Tetragonal Lu5Cu4Al from first principles

Lu5Cu4Al was modelled from Sc5Cu4Al (P4/mmm) by replacing Sc by Lu.

We optimised the atoms and lattice with plane-wave r2SCAN in our DFT code, keeping the symmetry. For comparison we relaxed it with the hybrid HSE06 (our DFT code), PBEsol (our DFT code) and the machine-learned potential PET-OMat-S.

Computing times, on virtual CPUs of a shared AMD EPYC server
Method | k-points | One run
r2SCAN (our DFT code) | 10×10×2 | 1.6 min on 1 CPU
PBEsol (our DFT code) | 10×10×2 | 77 s on 1 CPU
OFR2 (VASP) | 10×10×2 | not given
r2SCAN+SOC (our DFT code) | 10×10×2 | 2 min on 2 CPUs
HSE06 (our DFT code) | 10×10×2 | 43 s on 12 CPUs
PET-OMat-S | n/a | under 1 s on 1 CPU
One run is the wall time to compute the 10-atom cell from scratch, at fixed geometry with those k-points, plus any analysis of its bands, orbitals and charges, which differs between methods.

HSE06 tends to make a metal's bands too wide and its moments too large, so a GGA is often nearer to measurement. The density of states is a broadened average over interpolated bands, and can be 20% or more from the value at the Fermi level itself.

Property | Method and value
Formation energy (eV/atom) | r2SCAN gives −0.319, HSE06 gives −0.310, PBEsol gives −0.287, PET-OMat-S gives −0.318
Volume per atom (Å³) | r2SCAN gives 19.56, HSE06 gives 20.41, PBEsol gives 19.07, PET-OMat-S gives 19.89
Bulk modulus (GPa) | r2SCAN gives 82, PBEsol gives 84, PET-OMat-S gives 75
Density of states at E_F (states/eV per atom) | r2SCAN gives 0.54, HSE06 gives 0.48, PBEsol gives 0.58
Shear modulus (GPa) | r2SCAN gives 43, PET-OMat-S gives 38
Debye temperature from elasticity (K) | r2SCAN gives 259, PET-OMat-S gives 242
Highest phonon at Γ (cm⁻¹) | PBEsol gives 243, PET-OMat-S gives 237

It has no band gap in r2SCAN. It has none in HSE06 either.

At 0 K, PBEsol finds no imaginary vibration at the zone centre.

The crystal is tetragonal (P4/mmm). Its primitive cell in POSCAR format:
Lu5Cu4Al
1.0
3.3719 0 0
0 0 -3.3719
0 17.2039 0
Al Lu Cu
1 5 4
Direct
0.5 0.5 0.5
0 0 0
0 0 0.1951
0 0 0.8049
0 0 0.3893
0 0 0.6107
0.5 0.5 0.0965
0.5 0.5 0.9035
0.5 0.5 0.2952
0.5 0.5 0.7048